Relaxed structures: Ca2CdGeO5

Shear strain was applied to Ca2CdGeO5 between [100] and [001]. The strain is the decrease of the right angle between them, in hundredths of a radian. Indices refer to the conventional cell of the ordered crystal (Pmm2). Only the atoms relaxed in the strained cells.

Ca2CdGeO5 (Pmm2), unstable to distortion according to a learned potential, relaxed in PBE (VASP):
{"group": "Pmm2", "cell": {"a": 3.296, "b": 9.111, "c": 6.127}, "sites": [["Ca", "2g", 0, 0.33, 0.8479], ["Cd", "1d", 0.5, 0.5, 0.3566], ["Ge", "1c", 0.5, 0, 0.7095], ["O", "1a", 0, 0, 0.5614], ["O", "1b", 0, 0.5, 0.1299], ["O", "1d", 0.5, 0.5, 0.6999], ["O", "2h", 0.5, 0.1666, 0.8514]]}

Ca2CdGeO5 (Pmm2), unstable to distortion according to a learned potential, relaxed in LDA (CP2K):
{"group": "Pmm2", "cell": {"a": 3.198, "b": 8.908, "c": 5.959}, "sites": [["Ca", "2g", 0, 0.3285, 0.8668], ["Cd", "1d", 0.5, 0.5, 0.3829], ["Ge", "1c", 0.5, 0, 0.6784], ["O", "1a", 0, 0, 0.5296], ["O", "1b", 0, 0.5, 0.1517], ["O", "1d", 0.5, 0.5, 0.7283], ["O", "2h", 0.5, 0.1647, 0.8257]]}

Ca2CdGeO5 (Pmm2), +1.5% shear strain between [100] and [001], relaxed in PBE (VASP):
{"group": "Pm", "cell": {"a": 3.296, "b": 9.109, "c": 6.128, "beta": 90.86}, "sites": [["Ca", "2c", 0, 0.33, 0.1521], ["Cd", "1b", 0.4868, 0.5, 0.6434], ["Ge", "1a", 0.5043, 0, 0.2904], ["O", "1a", 0.0084, 0, 0.4386], ["O", "1b", 0.5044, 0.5, 0.3004], ["O", "1b", 0.9961, 0.5, 0.8702], ["O", "2c", 0.4999, 0.1666, 0.1485]]}

Ca2CdGeO5 (Pmm2), +1.5% shear strain between [100] and [001], relaxed in LDA (CP2K):
{"group": "Pm", "cell": {"a": 3.202, "b": 8.921, "c": 5.965, "beta": 90.86}, "sites": [["Ca", "2c", 0.9995, 0.3289, 0.1371], ["Cd", "1b", 0.487, 0.5, 0.6222], ["Ge", "1a", 0.5044, 0, 0.3155], ["O", "1a", 0.0085, 0, 0.4637], ["O", "1b", 0.5037, 0.5, 0.2773], ["O", "1b", 0.9968, 0.5, 0.8528], ["O", "2c", 0.5003, 0.1648, 0.1692]]}

Ca2CdGeO5 (Pmm2), +3% shear strain between [100] and [001], relaxed in PBE (VASP):
{"group": "Pm", "cell": {"a": 3.296, "b": 9.109, "c": 6.128, "beta": 91.72}, "sites": [["Ca", "2c", 0.9999, 0.33, 0.1526], ["Cd", "1b", 0.4756, 0.5, 0.6439], ["Ge", "1a", 0.5076, 0, 0.2895], ["O", "1a", 0.0157, 0, 0.4377], ["O", "1b", 0.5086, 0.5, 0.3017], ["O", "1b", 0.9939, 0.5, 0.8708], ["O", "2c", 0.4994, 0.1666, 0.1477]]}

Ca2CdGeO5 (Pmm2), +3% shear strain between [100] and [001], relaxed in LDA (CP2K):
{"group": "Pm", "cell": {"a": 3.202, "b": 8.921, "c": 5.966, "beta": 91.72}, "sites": [["Ca", "2c", 0.9999, 0.329, 0.1373], ["Cd", "1b", 0.4708, 0.5, 0.6222], ["Ge", "1a", 0.5094, 0, 0.3152], ["O", "1a", 0.0177, 0, 0.4634], ["O", "1b", 0.5093, 0.5, 0.2782], ["O", "1b", 0.9906, 0.5, 0.8529], ["O", "2c", 0.5013, 0.1648, 0.1688]]}

Ca2CdGeO5 (Pmm2), +4.5% shear strain between [100] and [001], relaxed in PBE (VASP):
{"group": "Pm", "cell": {"a": 3.297, "b": 9.109, "c": 6.129, "beta": 92.58}, "sites": [["Ca", "2c", 0.9995, 0.33, 0.1525], ["Cd", "1b", 0.4652, 0.5, 0.6436], ["Ge", "1a", 0.5107, 0, 0.2895], ["O", "1a", 0.023, 0, 0.4377], ["O", "1b", 0.5124, 0.5, 0.3023], ["O", "1b", 0.9921, 0.5, 0.8706], ["O", "2c", 0.4988, 0.1667, 0.1477]]}

Ca2CdGeO5 (Pmm2), +4.5% shear strain between [100] and [001], relaxed in LDA (CP2K):
{"group": "Pm", "cell": {"a": 3.202, "b": 8.921, "c": 5.967, "beta": 92.58}, "sites": [["Ca", "2c", 0.9996, 0.329, 0.1374], ["Cd", "1b", 0.4569, 0.5, 0.622], ["Ge", "1a", 0.5142, 0, 0.3149], ["O", "1a", 0.0266, 0, 0.4631], ["O", "1b", 0.5136, 0.5, 0.2795], ["O", "1b", 0.9862, 0.5, 0.8528], ["O", "2c", 0.5017, 0.1648, 0.1685]]}
